Relaxed structures: GaS

The amount of C in GaS was varied, by putting it in place of one Ga atom in cells of 28, 16 and 8 atoms. In each cell the atoms and the lattice relaxed.

C substituting for Ga in GaS (R-3m), 7.14% C, spin-polarized, relaxed in r2SCAN+D3(BJ) (VASP):
{"group": "R3", "cell": {"a": 9.416, "c": 22.983}, "sites": [["C", "3a", 0, 0, 0.663], ["Ga", "3a", 0, 0, 0.7533], ["Ga", "9b", 0.0442, 0.812, 0.4335], ["Ga", "9b", 0.0519, 0.8136, 0.3285], ["Ga", "9b", 0.1443, 0.4307, 0.6617], ["Ga", "9b", 0.1463, 0.4336, 0.7668], ["S", "3a", 0, 0, 0.4836], ["S", "3a", 0, 0, 0.9449], ["S", "9b", 0.0414, 0.8328, 0.6261], ["S", "9b", 0.048, 0.8082, 0.1481], ["S", "9b", 0.1444, 0.4254, 0.9472], ["S", "9b", 0.149, 0.4366, 0.4731]]}

C substituting for Ga in GaS (R-3m), 7.14% C, spin-polarized, relaxed in rev-vdW-DF2 (VASP):
{"group": "R3", "cell": {"a": 9.488, "c": 23.003}, "sites": [["C", "3a", 0, 0, 0.6621], ["Ga", "3a", 0, 0, 0.753], ["Ga", "9b", 0.0447, 0.812, 0.4338], ["Ga", "9b", 0.0527, 0.8144, 0.3282], ["Ga", "9b", 0.1439, 0.4305, 0.6615], ["Ga", "9b", 0.1459, 0.433, 0.7673], ["S", "3a", 0, 0, 0.4845], ["S", "3a", 0, 0, 0.9439], ["S", "9b", 0.0407, 0.8352, 0.6251], ["S", "9b", 0.0481, 0.8081, 0.1492], ["S", "9b", 0.1447, 0.425, 0.9459], ["S", "9b", 0.1496, 0.437, 0.4744]]}

C substituting for Ga in GaS (R-3m), 12.5% C, relaxed in r2SCAN+D3(BJ) (VASP):
{"group": "R3m", "cell": {"a": 7.104, "c": 22.599}, "sites": [["C", "3a", 0, 0, 0.0539], ["Ga", "3a", 0, 0, 0.9609], ["Ga", "9b", 0.0043, 0.5021, 0.9472], ["Ga", "9b", 0.1669, 0.3338, 0.3861], ["S", "3a", 0, 0, 0.2311], ["S", "3a", 0, 0, 0.7676], ["S", "9b", 0.045, 0.5225, 0.7573], ["S", "9b", 0.1731, 0.3463, 0.5716]]}

C substituting for Ga in GaS (R-3m), 12.5% C, relaxed in rev-vdW-DF2 (VASP):
{"group": "R3m", "cell": {"a": 7.164, "c": 22.607}, "sites": [["C", "3a", 0, 0, 0.9457], ["Ga", "3a", 0, 0, 0.0389], ["Ga", "9b", 0.0011, 0.5006, 0.9469], ["Ga", "9b", 0.1685, 0.3369, 0.3865], ["S", "3a", 0, 0, 0.231], ["S", "3a", 0, 0, 0.7697], ["S", "9b", 0.0137, 0.5068, 0.7628], ["S", "9b", 0.1909, 0.3818, 0.5753]]}

C substituting for Ga in GaS (R-3m), 25% C, relaxed in r2SCAN+D3(BJ) (VASP):
8
Lattice="3.5563 0 0 -1.7781 3.1209 0.043 0 2.2862 14.609" pbc="T T T"
Ga 1.801 3.033 1.297
S 1.801 0.946 2.338
S 1.801 2.861 5.438
C 1.801 1.499 6.229
Ga 0.023 4.355 8.185
S 0.023 2.3 9.186
S 0.023 4.301 12.39
Ga 0.023 2.214 13.432

C substituting for Ga in GaS (R-3m), 25% C, relaxed in rev-vdW-DF2 (VASP):
8
Lattice="3.5791 0 0 -1.7895 3.1408 0.0441 0 2.306 14.6137" pbc="T T T"
Ga 1.813 3.045 1.311
S 1.813 0.944 2.373
S 1.813 2.887 5.426
C 1.813 1.513 6.216
Ga 0.024 4.393 8.186
S 0.024 2.325 9.207
S 0.024 4.332 12.368
Ga 0.024 2.23 13.431
